BaFeRhP2 (I-4m2)

This crystal was modelled from BaMnRhP2 (I-4m2) by replacing Mn by Fe.

r2SCAN: meta-GGA DFT (our DFT code), gave the structure
HSE06: hybrid DFT (our DFT code), relaxed for itself
PBEsol: plane-wave DFT (our DFT code), relaxed for itself
MACE-MPA-0: machine-learned potential, relaxed for itself

Computing times, on virtual CPUs of a shared AMD EPYC server
Method | k-points | One run
r2SCAN (our DFT code) | 9×9×9 | 51 s on 1 CPU
r2SCAN (VASP) | 9×9×9 | not given
PBEsol (our DFT code) | 9×9×9 | 38 s on 1 CPU
HSE06 (our DFT code) | 7×7×7 | 55 s on 4 CPUs
MACE-MPA-0 | n/a | under 1 s on 1 CPU
PBEsol+DMFT (w2dynamics) | 10×10×10 | not given
One run is the wall time to compute the 5-atom cell from scratch, at fixed geometry with those k-points, plus any analysis of its bands, orbitals and charges, which differs between methods. DMFT's k-points and times are for primitive cells, which can have fewer atoms, and one run covers its bands and all the iterations of its loop.

The properties listed below are for a state with no moment on Fe. The formation energy's elemental references include orthorhombic P. HSE06 tends to make a metal's bands too wide and its moments too large, so a GGA is often nearer to measurement. The density of states is a broadened average over interpolated bands, and can be 20% or more from the value at the Fermi level itself.

The crystal is tetragonal (I-4m2). Its primitive cell in POSCAR format:
BaFeRhP2
1.0
-3.8751 0 0
0 3.8751 0
1.9375 -1.9375 -6.295
P Fe Rh Ba
2 1 1 1
Direct
0.6564 0.6564 0.3127
0.3436 0.3436 0.6873
0.25 0.75 0.5
0.75 0.25 0.5
0 0 0

Formation energy (eV/atom): r2SCAN gives −0.919, HSE06 gives −0.757, PBEsol gives −0.979, MACE-MPA-0 gives −0.862
Volume per atom (Å³): r2SCAN gives 18.91, HSE06 gives 18.59, PBEsol gives 18.29, MACE-MPA-0 gives 19.29
Bulk modulus (GPa): HSE06 gives 99, PBEsol gives 99, MACE-MPA-0 gives 77
Density of states at E_F (states/eV per atom): r2SCAN gives 0.36, HSE06 gives 0.25, PBEsol gives 0.44
Shear modulus (GPa): HSE06 gives 62, PBEsol gives 59, MACE-MPA-0 gives 40
Debye temperature from elasticity (K): HSE06 gives 390, PBEsol gives 379, MACE-MPA-0 gives 315
Highest phonon at Γ (cm⁻¹): r2SCAN gives 401, HSE06 gives 414, PBEsol gives 405, MACE-MPA-0 gives 327

It has no band gap in r2SCAN. It has none in HSE06 either. Dynamical mean-field theory (PBEsol+DMFT in w2dynamics; U = 6.6 eV and J = 0.82 eV on Fe d; U = 4.5 eV and J = 0.67 eV on Rh d; a static U of 2 eV on P p) describes the paramagnet at 600 K. Such results depend on U and J, and some true Mott insulators stay metals. The paramagnet is a Fermi liquid. It has a mass enhancement of 1.2 and no large unscreened d moment.

At 0 K, r2SCAN finds no imaginary vibration at the zone centre.